Computed properties of Ca12Sn2SiGeO4 (Pmm2)

This crystal was derived from Ca3SnO (Pm-3m) by making a 2 + 2 superlattice of Sn and Ge (110) planes, then replacing 50% of the Ge by Si in an ordered pattern.

How was it computed?
HSE06: hybrid DFT (VASP), gave the structure
r2SCAN: meta-GGA DFT (VASP), relaxed for itself

Computing times, on virtual CPUs of a shared Intel Xeon server
Method | k-points | One run
HSE06 (VASP) | 3×2×1 | 11 min on 16 CPUs
r2SCAN (VASP) | 5×4×2 | 4.4 min on 16 CPUs
PBE0 (VASP) | 3×2×1 | 5.1 min on 16 CPUs
One run is the wall time to compute the 20-atom cell from scratch, at fixed geometry with those k-points, plus any analysis of its bands, orbitals and charges, which differs between methods. Semilocal runs correct the energies, forces and stresses of HSE06 (VASP) for a coarse k-mesh, and a single run's time leaves them out.

The HSE06 k-mesh is coarse, which can put its gap about 0.1 eV off.

Where are the atoms?
The crystal is orthorhombic, Pmm2 (No. 25), with a = 4.774 Å, b = 6.755 Å, c = 13.495 Å. Its sites are O 1d (1/2, 1/2, 0.0022), 1d (1/2, 1/2, 0.4977), 1c (1/2, 0, 0.2475), 1c (1/2, 0, 0.7526); Ca 2h (1/2, 0.250, 0.1246), 2h (1/2, 0.250, 0.6251), 2h (1/2, 0.253, 0.3715), 2h (1/2, 0.247, 0.8787), 1b (0, 1/2, 0.0045), 1b (0, 1/2, 0.4957), 1a (0, 0, 0.2448), 1a (0, 0, 0.7550); Si 1a (0, 0, 0.0017); Sn 1a (0, 0, 0.4984), 1b (0, 1/2, 0.7518); Ge 1b (0, 1/2, 0.2481).

What does the calculation predict?
Band gap (eV): HSE06 gives 0.46, r2SCAN gives 0.16
Formation energy (eV/atom): HSE06 gives −1.621, r2SCAN gives −1.752
Volume per atom (Å³): HSE06 gives 21.76, r2SCAN gives 21.70

In HSE06 the conduction edge is mainly Ca d. PBE0 typically makes a semiconductor's gap 0.5 eV too wide. The hybrid PBE0 in the program VASP disagrees on the band gap, giving 1.06 eV.

What is known of its stability?
At 0 K, the machine-learned potential SevenNet-l3i5+D3(BJ) finds no imaginary vibration in a supercell of 80 atoms.